Relaxed structures: In2Ga3AlN6

One point defect at a time was put into In2Ga3AlN6: Ga vacancy (site 3 of 3); N interstitial. The perfect cell has 24 atoms. Its lattice was held, and the atoms relaxed.

In2Ga3AlN6 (Cm), relaxed in PBEsol (VASP):
{"group": "Cm", "cell": {"a": 17.155, "b": 3.276, "c": 5.673, "beta": 109.28}, "sites": [["Al", "2a", 0.3384, 0.5, 0.5056], ["Ga", "2a", 0.3385, 0, 0.0052], ["Ga", "2a", 0.4953, 0, 0.4965], ["Ga", "2a", 0.4956, 0.5, 0.9946], ["In", "2a", 0.1681, 0.5, 0.0018], ["In", "2a", 0.1684, 0, 0.5009], ["N", "2a", 0.1136, 0, 0.1132], ["N", "2a", 0.1139, 0.5, 0.614], ["N", "2a", 0.3018, 0.5, 0.1423], ["N", "2a", 0.3028, 0, 0.629], ["N", "2a", 0.4553, 0.5, 0.6221], ["N", "2a", 0.4581, 0, 0.1248]]}

A neutral Ga vacancy (site 3 of 3) in In2Ga3AlN6 (Cm), 24-atom cell, spin-polarized, relaxed in PBEsol (VASP):
23
Lattice="-1.8894 -3.2761 5.3486 1.8894 -3.2761 -5.3486 8.5776 -1.638 0.0266" pbc="T T T"
N 3.658 -3.284 -4.726
Al 6.718 -4.924 -2.625
In 3.85 -3.266 -2.646
N 2.698 -4.905 -2.055
N 2.699 -1.661 -2.051
N 5.92 -3.281 -1.959
N 8.428 -5.113 -1.91
Ga 5.792 -6.555 0.047
In 2.9 -4.912 0.023
Ga 8.532 -4.891 -0.004
Ga 8.542 -1.651 0.008
In 2.909 -1.642 0
Ga 5.82 -3.274 0.053
N 7.652 -6.548 0.462
N 1.754 -3.269 0.607
N 7.649 -3.272 0.698
N 4.921 -4.912 0.783
N 4.93 -1.64 0.79
Al 4.832 -4.906 2.726
In 1.888 -3.301 2.684
Ga 7.582 -3.263 2.675
N 6.545 -4.705 3.443
N 3.941 -3.277 3.367

A neutral N interstitial in In2Ga3AlN6 (Cm), 24-atom cell, spin-polarized, relaxed in PBEsol (VASP):
25
Lattice="-1.8894 -3.2761 5.3486 1.8894 -3.2761 -5.3486 8.5776 -1.638 0.0266" pbc="T T T"
In 3.56 -3.14 -2.792
Ga 9.443 -6.499 -2.574
Al 6.717 -4.911 -2.603
N 5.703 -3.082 -2.571
N 8.512 -4.858 -1.975
N 2.68 -4.833 -2.012
N 5.942 -3.738 -1.388
Ga 8.433 -8.112 -0.006
Ga 8.479 -4.829 0.024
Ga 5.762 -6.46 0.062
In 2.89 -4.805 0.052
In 2.863 -1.549 0.055
Ga 5.79 -3.194 0.36
N 1.674 -6.446 0.498
N 1.711 -3.189 0.635
N 7.58 -6.467 0.712
N 4.883 -4.851 0.813
N 7.659 -3.2 0.814
N 4.89 -1.567 0.806
Ga 7.472 -6.466 2.701
Al 4.787 -4.763 2.667
In 1.911 -3.195 2.71
N 0.695 -4.776 3.33
N 6.532 -4.851 3.367
N 3.951 -3.242 3.395
